Relaxed structures: InGa3Al3Sb7

One point defect at a time was put into InGa3Al3Sb7: Ga vacancy (site 1 of 3); Ga vacancy (site 3 of 3); Al-on-Ga antisite (site 3 of 3). The perfect cell has 28 atoms. Its lattice was held, and the atoms relaxed.

InGa3Al3Sb7 (Imm2), relaxed in r2SCAN:
{"group": "Imm2", "cell": {"a": 4.393, "b": 4.395, "c": 43.466}, "sites": [["Al", "2b", 0, 0.5, 0.0005], ["Al", "2b", 0, 0.5, 0.5711], ["Al", "2b", 0, 0.5, 0.8602], ["Ga", "2b", 0, 0.5, 0.1413], ["Ga", "2b", 0, 0.5, 0.4304], ["Ga", "2b", 0, 0.5, 0.7109], ["In", "2b", 0, 0.5, 0.2854], ["Sb", "2a", 0, 0, 0.1063], ["Sb", "2a", 0, 0, 0.2456], ["Sb", "2a", 0, 0, 0.3955], ["Sb", "2a", 0, 0, 0.5358], ["Sb", "2a", 0, 0, 0.6761], ["Sb", "2a", 0, 0, 0.8254], ["Sb", "2a", 0, 0, 0.9654]]}

InGa3Al3Sb7 (Imm2), relaxed in PBEsol:
{"group": "Imm2", "cell": {"a": 4.379, "b": 4.382, "c": 43.244}, "sites": [["Al", "2a", 0, 0, 0.0005], ["Al", "2a", 0, 0, 0.5712], ["Al", "2a", 0, 0, 0.8602], ["Ga", "2a", 0, 0, 0.1414], ["Ga", "2a", 0, 0, 0.4304], ["Ga", "2a", 0, 0, 0.711], ["In", "2a", 0, 0, 0.2854], ["Sb", "2b", 0, 0.5, 0.1065], ["Sb", "2b", 0, 0.5, 0.2456], ["Sb", "2b", 0, 0.5, 0.3955], ["Sb", "2b", 0, 0.5, 0.5359], ["Sb", "2b", 0, 0.5, 0.6762], ["Sb", "2b", 0, 0.5, 0.8252], ["Sb", "2b", 0, 0.5, 0.9653]]}

InGa3Al3Sb7 (Imm2), relaxed in r2SCAN+D3(BJ):
{"group": "Imm2", "cell": {"a": 4.371, "b": 4.373, "c": 43.239}, "sites": [["Al", "2a", 0, 0, 0.0005], ["Al", "2a", 0, 0, 0.5711], ["Al", "2a", 0, 0, 0.8602], ["Ga", "2a", 0, 0, 0.1413], ["Ga", "2a", 0, 0, 0.4304], ["Ga", "2a", 0, 0, 0.7109], ["In", "2a", 0, 0, 0.2854], ["Sb", "2b", 0, 0.5, 0.1064], ["Sb", "2b", 0, 0.5, 0.2455], ["Sb", "2b", 0, 0.5, 0.3955], ["Sb", "2b", 0, 0.5, 0.5359], ["Sb", "2b", 0, 0.5, 0.6761], ["Sb", "2b", 0, 0.5, 0.8254], ["Sb", "2b", 0, 0.5, 0.9654]]}

A neutral Ga vacancy (site 1 of 3) in InGa3Al3Sb7 (Imm2), 28-atom cell, relaxed in r2SCAN:
27
Lattice="-4.3952 4.393 0 -4.3952 -4.393 0 2.1976 2.1965 21.7329" pbc="T T T"
Al -4.395 0 0.107
Al 0 0 0.132
Sb -4.395 -2.179 1.676
Sb -4.395 2.179 1.676
Al -2.198 -2.197 3.261
Al -2.198 2.197 3.261
Sb -6.706 0 4.822
Sb -2.085 0 4.822
Ga -4.395 0 6.119
Sb -4.395 -2.302 7.448
Sb -4.396 2.302 7.448
Ga -2.198 -2.197 8.992
Ga -2.198 2.197 8.991
Sb -6.562 0 10.549
Sb -2.228 0 10.549
In -4.395 0 12.345
In 0 0 12.283
Sb -4.396 2.213 14.086
Sb 0.001 2.18 14.086
Al -2.198 -2.197 15.635
Al -2.198 2.197 15.632
Sb -2.2 0.001 17.196
Sb -2.195 4.392 17.196
Ga -4.395 0 18.748
Ga 0 0 18.743
Sb -4.401 2.198 20.29
Sb 0.006 2.196 20.29

A neutral Ga vacancy (site 1 of 3) in InGa3Al3Sb7 (Imm2), 28-atom cell, relaxed in PBEsol:
27
Lattice="-4.3818 4.3793 0 -4.3818 -4.3793 0 2.1909 2.1896 21.6219" pbc="T T T"
Al -4.382 0 0.143
Al 0 0 0.204
Sb -4.382 -2.156 1.744
Sb -4.382 2.156 1.744
Al -2.191 -2.19 3.331
Al -2.191 2.19 3.329
Sb -6.781 -0.001 4.927
Sb -1.982 0.001 4.927
Ga -4.382 0 6.076
Sb -4.383 -2.386 7.293
Sb -4.38 2.386 7.293
Ga -2.191 -2.19 8.858
Ga -2.191 2.19 8.861
Sb -6.512 0 10.418
Sb -2.252 0 10.418
In 0 0 12.13
In -4.382 0 12.261
Sb -4.383 2.226 13.972
Sb 0.002 2.153 13.972
Al -2.191 -2.19 15.538
Al -2.191 2.19 15.532
Sb -2.198 0.004 17.111
Sb -2.184 4.376 17.111
Ga -4.382 0 18.674
Ga 0 0 18.662
Sb -4.396 2.192 20.222
Sb 0.014 2.187 20.222

A neutral Ga vacancy (site 3 of 3) in InGa3Al3Sb7 (Imm2), 28-atom cell, relaxed in r2SCAN:
27
Lattice="-4.3952 4.393 0 -4.3952 -4.393 0 2.1976 2.1965 21.7329" pbc="T T T"
Sb -4.41 -2.196 1.454
Sb -4.381 2.196 1.454
Al -2.198 -2.197 2.995
Al -2.198 2.197 3.016
Sb -6.594 0.005 4.568
Sb -2.196 -0.005 4.568
Ga -4.395 0 6.108
Ga 0 0 6.113
Sb -4.397 -2.194 7.651
Sb -4.394 2.194 7.651
Ga -2.198 -2.197 9.194
Ga -2.198 2.197 9.196
Sb -6.609 0.001 10.725
Sb -2.182 -0.001 10.725
In -4.395 0 12.464
In 0 0 12.522
Sb -4.395 2.169 14.25
Sb 0 2.224 14.25
Al -2.198 -2.197 15.818
Al -2.198 2.197 15.819
Sb -2.092 0 17.375
Sb -2.303 4.393 17.375
Ga -4.395 0 18.693
Sb 0.001 2.114 20.051
Sb -4.396 2.279 20.051
Al -2.198 -2.197 21.601
Al -2.198 2.197 21.6

A neutral Ga vacancy (site 3 of 3) in InGa3Al3Sb7 (Imm2), 28-atom cell, relaxed in PBEsol:
27
Lattice="-4.3818 4.3793 0 -4.3818 -4.3793 0 2.1909 2.1896 21.6219" pbc="T T T"
Sb -4.413 -2.188 1.38
Sb -4.351 2.188 1.38
Al -2.191 -2.19 2.916
Al -2.191 2.19 2.971
Sb -6.575 0.013 4.515
Sb -2.188 -0.013 4.515
Ga -4.382 0 6.059
Ga 0 0 6.071
Sb -4.385 -2.183 7.614
Sb -4.378 2.183 7.614
Ga -2.191 -2.19 9.162
Ga -2.191 2.19 9.169
Sb -2.161 -0.002 10.705
Sb -2.221 4.381 10.705
In -4.382 0 12.421
In 0 0 12.53
Sb -4.381 2.139 14.24
Sb -0.001 2.24 14.24
Al -2.191 -2.19 15.81
Al -2.191 2.19 15.813
Sb -2.001 -0.001 17.392
Sb -2.381 4.381 17.392
Ga -4.382 0 18.599
Sb 0.002 2.02 19.838
Sb -4.383 2.359 19.838
Al -2.191 -2.19 21.416
Al -2.191 2.19 21.413

A neutral Al-on-Ga antisite (site 3 of 3) in InGa3Al3Sb7 (Imm2), 28-atom cell, relaxed in r2SCAN:
28
Lattice="-4.3952 4.393 0 -4.3952 -4.393 0 2.1976 2.1965 21.7329" pbc="T T T"
Al -4.395 0 0.03
Al 0 0 0.03
Sb -4.392 -2.197 1.564
Sb -4.398 2.197 1.564
Al -2.198 -2.197 3.099
Al -2.198 2.197 3.094
Sb -6.592 -0.001 4.625
Sb -2.198 0.001 4.625
Ga -4.395 0 6.144
Ga 0 0 6.142
Sb -4.395 -2.197 7.655
Sb -4.396 2.197 7.655
Ga -2.198 -2.197 9.168
Ga -2.198 2.197 9.167
Sb -6.589 0 10.672
Sb -2.201 0 10.672
In -4.395 0 12.407
In 0 0 12.395
Sb -4.395 2.202 14.136
Sb 0 2.191 14.136
Al -2.198 -2.197 15.65
Al -2.198 2.197 15.65
Sb -2.205 0 17.183
Sb -2.191 4.393 17.183
Ga -4.395 0 18.708
Al 0 0 18.707
Sb -4.395 2.19 20.234
Sb 0 2.203 20.234

A neutral Al-on-Ga antisite (site 3 of 3) in InGa3Al3Sb7 (Imm2), 28-atom cell, relaxed in PBEsol:
28
Lattice="-4.3818 4.3793 0 -4.3818 -4.3793 0 2.1909 2.1896 21.6219" pbc="T T T"
Al -4.382 0 0.03
Al 0 0 0.03
Sb -4.378 -2.19 1.557
Sb -4.386 2.19 1.557
Al -2.191 -2.19 3.086
Al -2.191 2.19 3.079
Sb -6.572 -0.002 4.606
Sb -2.191 0.002 4.606
Ga -4.382 0 6.115
Ga 0 0 6.114
Sb -4.381 -2.19 7.619
Sb -4.382 2.19 7.619
Ga -2.191 -2.19 9.124
Ga -2.191 2.19 9.122
Sb -6.57 0 10.619
Sb -2.194 0 10.619
In -4.382 0 12.341
In 0 0 12.33
Sb -4.382 2.195 14.057
Sb 0 2.184 14.057
Al -2.191 -2.19 15.566
Al -2.191 2.19 15.566
Sb -2.2 0 17.093
Sb -2.182 4.379 17.093
Ga -4.382 0 18.611
Al 0 0 18.61
Sb -4.382 2.181 20.128
Sb 0 2.198 20.128

A neutral Al-on-Ga antisite (site 3 of 3) in InGa3Al3Sb7 (Imm2), 28-atom cell, relaxed in r2SCAN+D3(BJ):
28
Lattice="-4.3733 4.3706 0 -4.3733 -4.3706 0 2.1867 2.1853 21.6195" pbc="T T T"
Al -4.373 0 0.031
Al 0 0 0.031
Sb -4.37 -2.185 1.557
Sb -4.377 2.185 1.557
Al -2.187 -2.185 3.084
Al -2.187 2.185 3.078
Sb -6.56 -0.001 4.602
Sb -2.187 0.001 4.602
Ga -4.373 0 6.111
Ga 0 0 6.11
Sb -4.373 -2.186 7.614
Sb -4.374 2.186 7.614
Ga -2.187 -2.185 9.119
Ga -2.187 2.185 9.118
Sb -6.558 0 10.614
Sb -2.188 0 10.614
In -4.373 0 12.339
In 0 0 12.331
Sb -4.373 2.189 14.062
Sb 0 2.181 14.062
Al -2.187 -2.185 15.568
Al -2.187 2.185 15.568
Sb -2.194 0 17.094
Sb -2.179 4.371 17.094
Ga -4.373 0 18.611
Al 0 0 18.611
Sb -4.373 2.178 20.129
Sb 0 2.192 20.129
